Relaxed structures: Sc3InN4

In Sc3InN4, every Sc atom was replaced by Al, Ga, Y or Bi. Each began in the structure of Sc3InN4, and the atoms and the lattice relaxed within its symmetry.

Sc3InN4 (Pmmm), relaxed in PBEsol (VASP):
{"group": "Pmmm", "cell": {"a": 3.204, "b": 4.528, "c": 6.372}, "sites": [["In", "1h", 0.5, 0.5, 0.5], ["N", "1b", 0.5, 0, 0], ["N", "1d", 0.5, 0, 0.5], ["N", "2r", 0, 0.5, 0.2383], ["Sc", "1f", 0.5, 0.5, 0], ["Sc", "2q", 0, 0, 0.2485]]}

Al3InN4 (Pmmm), unstable to distortion according to a learned potential, relaxed in PBEsol (VASP):
{"group": "Pmmm", "cell": {"a": 2.966, "b": 4.255, "c": 6.007}, "sites": [["Al", "1f", 0.5, 0.5, 0], ["Al", "2q", 0, 0, 0.2369], ["In", "1h", 0.5, 0.5, 0.5], ["N", "1b", 0.5, 0, 0], ["N", "1d", 0.5, 0, 0.5], ["N", "2r", 0, 0.5, 0.2221]]}

Ga3InN4 (Pmmm), unstable to distortion according to a learned potential, relaxed in PBEsol (VASP):
{"group": "Pmmm", "cell": {"a": 3.055, "b": 4.372, "c": 6.151}, "sites": [["Ga", "1f", 0.5, 0.5, 0], ["Ga", "2q", 0, 0, 0.2401], ["In", "1h", 0.5, 0.5, 0.5], ["N", "1b", 0.5, 0, 0], ["N", "1d", 0.5, 0, 0.5], ["N", "2r", 0, 0.5, 0.229]]}

Y3InN4 (Pmmm), relaxed in PBEsol (VASP):
{"group": "Pmmm", "cell": {"a": 3.413, "b": 4.832, "c": 6.746}, "sites": [["In", "1h", 0.5, 0.5, 0.5], ["N", "1b", 0.5, 0, 0], ["N", "1d", 0.5, 0, 0.5], ["N", "2r", 0, 0.5, 0.2488], ["Y", "1f", 0.5, 0.5, 0], ["Y", "2q", 0, 0, 0.2546]]}

Bi3InN4 (Pmmm), unstable to distortion according to a learned potential, relaxed in PBEsol (VASP):
{"group": "Pmmm", "cell": {"a": 3.506, "b": 5.022, "c": 7.068}, "sites": [["Bi", "1f", 0.5, 0.5, 0], ["Bi", "2q", 0, 0, 0.2565], ["In", "1h", 0.5, 0.5, 0.5], ["N", "1b", 0.5, 0, 0], ["N", "1d", 0.5, 0, 0.5], ["N", "2r", 0, 0.5, 0.2749]]}

Al3InN4 (Pmmm), held on the lattice of Sc3InN4, relaxed in PBEsol (VASP):
{"group": "Pmmm", "cell": {"a": 3.204, "b": 4.527, "c": 6.372}, "sites": [["Al", "1f", 0.5, 0.5, 0], ["Al", "2q", 0, 0, 0.2345], ["In", "1h", 0.5, 0.5, 0.5], ["N", "1b", 0.5, 0, 0], ["N", "1d", 0.5, 0, 0.5], ["N", "2r", 0, 0.5, 0.2213]]}
